Relaxed structures: CdP2

In CdP2, every P atom was replaced by As or Sb. Each began in the structure of CdP2, and the atoms and the lattice relaxed within its symmetry.

CdP2 (Pna21), relaxed in PBE (VASP):
{"group": "Pna2_1", "cell": {"a": 10.002, "b": 5.477, "c": 5.243}, "sites": [["Cd", "4a", 0.1521, 0.1008, 0.2522], ["P", "4a", 0.0066, 0.7252, 0.4022], ["P", "4a", 0.1196, 0.4402, 0.5983]]}

CdAs2 (Pna21), relaxed in PBE (VASP):
{"group": "Pna2_1", "cell": {"a": 10.485, "b": 5.777, "c": 5.656}, "sites": [["As", "4a", 0.0064, 0.7417, 0.4078], ["As", "4a", 0.1291, 0.4326, 0.5934], ["Cd", "4a", 0.1507, 0.1093, 0.2515]]}
